Relaxed structures: Ga4AlSb5

One point defect at a time was put into Ga4AlSb5: Ga vacancy (site 1 of 2); Al-on-Ga antisite (site 1 of 2); Al-on-Ga antisite (site 2 of 2). The perfect cell has 30 atoms. Its lattice was held, and the atoms relaxed.

Ga4AlSb5 (Cm), relaxed in r2SCAN (VASP):
{"group": "Cm", "cell": {"a": 7.522, "b": 21.727, "c": 4.35, "beta": 125.33}, "sites": [["Al", "2a", 0.0012, 0, 0.0015], ["Ga", "4b", 0.0003, 0.3996, 0.0002], ["Ga", "4b", 0.4995, 0.2997, 0.9995], ["Sb", "2a", 0.2525, 0, 0.7528], ["Sb", "4b", 0.2488, 0.2, 0.7488], ["Sb", "4b", 0.2495, 0.3995, 0.7493]]}

Ga4AlSb5 (started in Cm), relaxed in PBEsol (VASP) (doubtful: it relaxed to a cell whose proportions differ from the given one's by over 8%):
{"group": "Imm2", "cell": {"a": 4.338, "b": 21.653, "c": 6.114}, "sites": [["Al", "2b", 0, 0.5, 0.9992], ["Ga", "4d", 0, 0.1005, 0.9996], ["Ga", "4d", 0, 0.2996, 0.0001], ["Sb", "2a", 0, 0, 0.247], ["Sb", "4d", 0, 0.2, 0.2513], ["Sb", "4d", 0, 0.3993, 0.2509]]}

A neutral Ga vacancy (site 1 of 2) in Ga4AlSb5 (Cm), 30-atom cell, relaxed in r2SCAN (VASP):
29
Lattice="-4.3503 0 -6.1365 -8.7006 0 6.1365 -2.1751 10.8633 -3.0682" pbc="T T T"
Sb -6.531 8.643 -7.659
Ga -8.707 8.597 -6.073
Sb -4.341 2.208 -4.626
Sb -4.354 6.518 -4.614
Sb -8.705 10.848 -4.617
Sb -4.343 10.844 -4.647
Sb -8.891 6.514 -4.408
Ga -6.528 2.208 -3.051
Ga -2.177 2.201 -3.061
Ga -6.58 6.51 -3.104
Al -6.526 10.838 -3.059
Al -2.177 10.848 -3.069
Al -10.885 10.748 -3.031
Sb -10.86 4.658 -1.695
Sb -10.868 8.364 -1.69
Sb -6.525 4.372 -1.493
Sb -2.176 4.385 -1.523
Sb -6.526 8.651 -1.499
Ga -12.991 4.385 -0.07
Ga -12.994 8.652 -0.072
Ga -8.764 4.448 0.018
Ga -8.766 8.584 0.008
Ga -4.351 4.434 0.066
Sb -8.707 2.186 1.505
Sb -4.351 2.198 1.534
Sb -8.705 10.859 1.485
Sb -8.476 6.52 1.714
Ga -10.827 6.515 2.994
Ga -6.533 2.295 3.111

A neutral Ga vacancy (site 1 of 2) in Ga4AlSb5 (Cm), 30-atom cell, relaxed in PBEsol (VASP) (doubtful: it relaxed to a cell whose proportions differ from the given one's by over 8%):
29
Lattice="-4.3376 0 -6.1138 -8.6752 0 6.1138 -2.1688 10.8264 -3.0569" pbc="T T T"
Sb -6.519 8.599 -7.623
Ga -8.683 8.554 -6.029
Sb -4.325 2.211 -4.617
Sb -4.342 6.498 -4.606
Sb -8.681 10.815 -4.599
Sb -4.326 10.801 -4.644
Sb -8.926 6.494 -4.334
Ga -2.168 2.2 -3.053
Ga -6.566 6.487 -3.094
Al -2.169 10.804 -3.055
Ga -6.503 2.206 -3.044
Al -10.855 10.697 -3.002
Al -6.499 10.798 -3.047
Sb -10.828 4.71 -1.745
Sb -10.825 8.266 -1.734
Sb -6.511 4.361 -1.477
Sb -2.179 4.377 -1.511
Sb -6.509 8.615 -1.48
Ga -12.936 4.374 -0.093
Ga -12.936 8.62 -0.097
Ga -8.762 4.452 0.011
Ga -8.756 8.536 0.009
Ga -4.344 4.434 0.085
Sb -8.678 2.188 1.494
Sb -4.344 2.194 1.538
Sb -8.675 10.816 1.474
Sb -8.394 6.493 1.746
Ga -10.782 6.489 2.968
Ga -6.521 2.301 3.117

A neutral Al-on-Ga antisite (site 1 of 2) in Ga4AlSb5 (Cm), 30-atom cell, relaxed in r2SCAN (VASP):
30
Lattice="-4.3503 0 -6.1365 -8.7006 0 6.1365 -2.1751 10.8633 -3.0682" pbc="T T T"
Sb -6.524 8.681 -7.671
Ga -4.352 4.35 -6.129
Ga -8.698 8.683 -6.145
Ga -4.354 8.685 -6.134
Sb -4.352 2.183 -4.596
Sb -8.691 6.52 -4.604
Sb -4.351 6.519 -4.595
Sb -8.7 10.862 -4.617
Ga -6.525 2.182 -3.066
Al -10.876 6.511 -3.068
Ga -6.523 6.511 -3.067
Ga -2.18 6.51 -3.068
Sb -2.176 0.002 -1.546
Sb -10.877 4.334 -1.522
Sb -6.526 4.346 -1.526
Sb -2.173 4.343 -1.529
Sb -10.879 8.689 -1.527
Sb -6.527 8.679 -1.532
Al -8.699 0.004 -0.005
Al -4.351 0.002 -0.005
Ga -8.702 4.349 0.003
Ga -4.346 4.352 -0.001
Ga -8.703 8.684 -0.003
Sb -8.698 2.185 1.539
Sb -4.35 2.186 1.539
Sb -8.711 6.518 1.533
Sb -8.697 10.861 1.52
Ga -10.874 2.182 3.066
Ga -6.524 2.176 3.069
Al -8.699 0.002 6.128

A neutral Al-on-Ga antisite (site 1 of 2) in Ga4AlSb5 (Cm), 30-atom cell, relaxed in PBEsol (VASP) (doubtful: it relaxed to a cell whose proportions differ from the given one's by over 8%):
30
Lattice="-4.3376 0 -6.1138 -8.6752 0 6.1138 -2.1688 10.8264 -3.0569" pbc="T T T"
Sb -6.505 8.647 -7.641
Ga -4.34 4.336 -6.108
Ga -8.671 8.653 -6.121
Ga -4.341 8.654 -6.112
Sb -4.34 2.179 -4.577
Sb -8.663 6.497 -4.587
Sb -4.339 6.497 -4.577
Sb -8.675 10.825 -4.602
Ga -6.507 2.175 -3.056
Al -10.845 6.487 -3.056
Ga -6.503 6.487 -3.057
Ga -2.173 6.486 -3.057
Sb -2.171 0.003 -1.544
Sb -10.846 4.315 -1.514
Sb -6.507 4.33 -1.52
Sb -2.167 4.328 -1.523
Sb -6.506 8.645 -1.523
Sb -10.847 8.659 -1.516
Al -8.674 0.005 -0.003
Al -4.338 0.002 -0.003
Ga -8.676 4.336 0
Ga -4.334 4.338 -0.003
Ga -8.675 8.654 -0.003
Sb -8.672 2.183 1.535
Sb -4.337 2.183 1.535
Sb -8.689 6.496 1.527
Sb -8.672 10.824 1.512
Ga -10.842 2.175 3.052
Ga -6.505 2.169 3.055
Al -8.674 0.002 6.107

A neutral Al-on-Ga antisite (site 2 of 2) in Ga4AlSb5 (Cm), 30-atom cell, relaxed in r2SCAN (VASP):
30
Lattice="-4.3503 0 -6.1365 -8.7006 0 6.1365 -2.1751 10.8633 -3.0682" pbc="T T T"
Sb -6.53 8.677 -7.666
Ga -4.351 4.357 -6.129
Ga -8.703 8.68 -6.137
Ga -4.353 8.679 -6.141
Sb -4.349 2.184 -4.599
Sb -8.701 6.518 -4.594
Sb -4.353 6.521 -4.593
Sb -4.347 10.86 -4.62
Ga -6.52 2.182 -3.069
Ga -2.178 2.182 -3.068
Ga -10.875 6.516 -3.063
Ga -6.527 6.511 -3.064
Ga -2.175 6.511 -3.068
Al -10.878 10.862 -3.075
Sb -6.525 0 -1.548
Sb -6.525 4.345 -1.526
Sb -2.173 4.347 -1.529
Sb -10.877 4.355 -1.522
Sb -10.876 8.681 -1.53
Sb -6.527 8.68 -1.53
Al -4.345 -0.001 -0.01
Ga -8.702 4.358 0.003
Ga -4.346 4.356 -0.001
Ga -8.703 8.674 -0.003
Sb -8.71 2.185 1.531
Sb -4.339 2.185 1.53
Sb -8.699 6.518 1.543
Sb -8.701 10.852 1.522
Al -6.524 2.181 3.064
Al -10.875 10.86 3.064

A neutral Al-on-Ga antisite (site 2 of 2) in Ga4AlSb5 (Cm), 30-atom cell, relaxed in PBEsol (VASP) (doubtful: it relaxed to a cell whose proportions differ from the given one's by over 8%):
30
Lattice="-4.3376 0 -6.1138 -8.6752 0 6.1138 -2.1688 10.8264 -3.0569" pbc="T T T"
Sb -6.509 8.643 -7.634
Ga -4.339 4.344 -6.108
Ga -8.677 8.65 -6.114
Sb -4.338 2.181 -4.58
Sb -8.676 6.496 -4.576
Sb -4.341 6.499 -4.574
Sb -4.335 10.823 -4.607
Ga -6.502 2.175 -3.06
Ga -2.173 2.175 -3.059
Ga -10.842 6.493 -3.054
Ga -6.508 6.488 -3.053
Al -10.845 10.825 -3.062
Al -6.502 10.825 -3.066
Al -2.171 10.823 -3.058
Sb -6.507 0 -1.546
Sb -10.846 4.343 -1.514
Sb -6.507 4.329 -1.521
Sb -2.167 4.332 -1.523
Sb -10.842 8.648 -1.522
Sb -6.507 8.647 -1.522
Ga -8.676 4.344 0
Ga -4.334 4.342 -0.004
Ga -13.012 8.649 -0.005
Ga -8.674 8.643 -0.002
Sb -8.688 2.182 1.525
Sb -4.325 2.181 1.524
Sb -8.673 6.495 1.538
Sb -8.677 10.812 1.516
Al -6.506 2.174 3.054
Ga -10.843 6.487 3.056
